Crystal record: InVO3 (R3c)

The starting structure is that of In2O3 (R-3c), with 1/2 of the In replaced by V in one ordered arrangement.

The geometry is from PBEsol (VASP, 520 eV cutoff) under symmetry constraints. Single-point runs followed with revTPSS (VASP). Values from the machine-learned potential PET-OMat-S follow a separate relaxation.

Computing times, on virtual CPUs of a shared server
Method | k-points | One run
PBEsol (VASP) | 7×7×7 | 2.4 min on 6 CPUs
revTPSS (VASP) | 7×7×7 | 7.8 min on 6 CPUs
PET-OMat-S | n/a | under 1 s on 1 CPU
One run is the wall time to compute the 10-atom cell from scratch, at fixed geometry with those k-points, plus any analysis of its bands, orbitals and charges, which differs between methods.

The density of states is a broadened average over interpolated bands, and can be 20% or more from the value at the Fermi level itself. PBEsol often misses the gap of magnetic compounds like this one. Bulk InVO3 was computed with parallel spins. At its relaxed geometry under PBEsol, the lower of two antiparallel starts ends about 35 meV per magnetic atom higher, and no other order was tried.

data_InVO3
_symmetry_space_group_name_H-M 'R3c'
_symmetry_Int_Tables_number 161
_cell_length_a 5.295
_cell_length_b 5.295
_cell_length_c 13.674
_cell_angle_alpha 90
_cell_angle_beta 90
_cell_angle_gamma 120
loop_
_atom_site_label
_atom_site_fract_x
_atom_site_fract_y
_atom_site_fract_z
O1 0.3465 0.0573 0.0773
V1 0 0 0.1509
In1 0 0 0.3674

Property | Method and value
Formation energy (eV/atom) | PBEsol gives −1.933
Spin moment per atom (μB) | PBEsol gives 0.39, revTPSS gives 0.40
Volume per atom (Å³) | PBEsol gives 11.07, PET-OMat-S gives 11.88
Bulk modulus (GPa) | PET-OMat-S gives 172
Density of states within 0.4 eV of E_F (states/eV per atom) | PBEsol gives 0.52, revTPSS gives 0.40

It has no band gap in PBEsol, and the states at the Fermi level are mainly V d.

At 0 K, PET-OMat-S finds no imaginary vibration in a supercell of 80 atoms.